Relaxed structures: CdZnSeTe

Films of CdZnSeTe with (11-20) faces were cut to different thicknesses. Each has the bulk's composition, and bare surfaces. Indices refer to the conventional cell of the ordered crystal (R3m). The in-plane lattice was held at the bulk's, and all atoms relaxed.

The (11-20) surface of CdZnSeTe (R3m), 4.3 Å film, relaxed in PBEsol (GPAW):
8
Lattice="7.4182 0 0 -2.4807 7.0038 0 0 0 15.1449" pbc="T T F"
Se 5.897 0.953 6.294
Te 1.143 4.555 6.254
Cd -1.112 3.323 7.248
Zn 1.473 6.928 7.23
Zn 2.713 3.426 7.915
Cd -2.353 6.825 7.896
Te 2.383 1.053 8.891
Se 4.657 4.455 8.851

The (11-20) surface of CdZnSeTe (R3m), 6.4 Å film, relaxed in PBEsol (GPAW):
12
Lattice="7.4182 0 0 -2.4807 7.0038 0 0 0 17.2898" pbc="T T F"
Se 6.06 0.838 6.34
Te 1.331 4.424 6.322
Cd -1.103 3.33 6.942
Zn 1.5 6.897 6.984
Cd 7.123 0.104 8.645
Te 2.369 1.038 8.645
Zn 2.337 3.702 8.645
Se 4.693 4.451 8.645
Cd -1.103 3.33 10.348
Zn 1.5 6.897 10.306
Se 6.06 0.838 10.949
Te 1.331 4.424 10.968

The (11-20) surface of CdZnSeTe (R3m), 8.6 Å film, relaxed in PBEsol (GPAW):
16
Lattice="7.4182 0 0 -2.4807 7.0038 0 0 0 19.4347" pbc="T T F"
Se 6.047 0.856 6.289
Te 1.324 4.423 6.277
Cd -1.048 3.294 7.079
Zn 1.547 6.864 7.055
Cd 7.226 0.039 8.463
Zn 2.426 3.631 8.497
Te 2.437 0.993 8.727
Se 4.741 4.414 8.747
Se 5.981 0.912 10.687
Te 1.197 4.495 10.707
Zn 3.666 0.129 10.938
Cd 5.985 3.541 10.972
Zn 2.787 3.362 12.379
Cd -2.288 6.796 12.355
Se 4.806 4.358 13.146
Te 2.565 0.921 13.157
